Tetragonal PdIn2Sn2 from first principles

This crystal was modelled from AgIn2Sn2 (Fmm2; itself made from In by substitution) by replacing Ag by Pd.

VASP relaxed the cell in PBEsol, with PBE PAW potentials (Pd, In_d, Sn_d), a 450 eV cutoff, Gaussian smearing of 0.1 eV. A copy was also relaxed with the machine-learned potential PET-OMAD-S.

Computing times, on virtual CPUs of a shared Intel Xeon server
Method | k-points | One run
PBEsol (VASP) | 12×12×12 | 2.6 min on 2 CPUs
PET-OMAD-S | n/a | under 1 s on 1 CPU
One run is the wall time to compute the 5-atom cell from scratch, at fixed geometry with those k-points, plus any analysis of its bands, orbitals and charges, which differs between methods.

The cell's proportions changed by 56% as it relaxed. A machine-learned potential finds that this structure, once disturbed, distorts and gains at least 15 meV per atom. The density of states is a broadened average over interpolated bands, and can be 20% or more from the value at the Fermi level itself.

{"space_group": "I4mm (No. 107)", "abc_angstrom": [3.272, 3.272, 21.201], "angles": [90, 90, 90], "sites": [["Pd", "2a", 0, 0, 0.8009], ["In", "2a", 0, 0, 0.3796], ["In", "2a", 0, 0, 0.6064], ["Sn", "2a", 0, 0, 0.9903], ["Sn", "2a", 0, 0, 0.2228]]}

Formation energy (eV/atom): PBEsol gives −0.187, PET-OMAD-S gives −0.186
Volume per atom (Å³): PBEsol gives 22.70, PET-OMAD-S gives 22.65
Density of states at E_F (states/eV per atom): PBEsol gives 0.48
Highest phonon at Γ (cm⁻¹): PET-OMAD-S gives 127

It has no band gap in PBEsol.

At 0 K, local-orbital PBEsol in the program SIESTA finds almost no stiffness against one strain.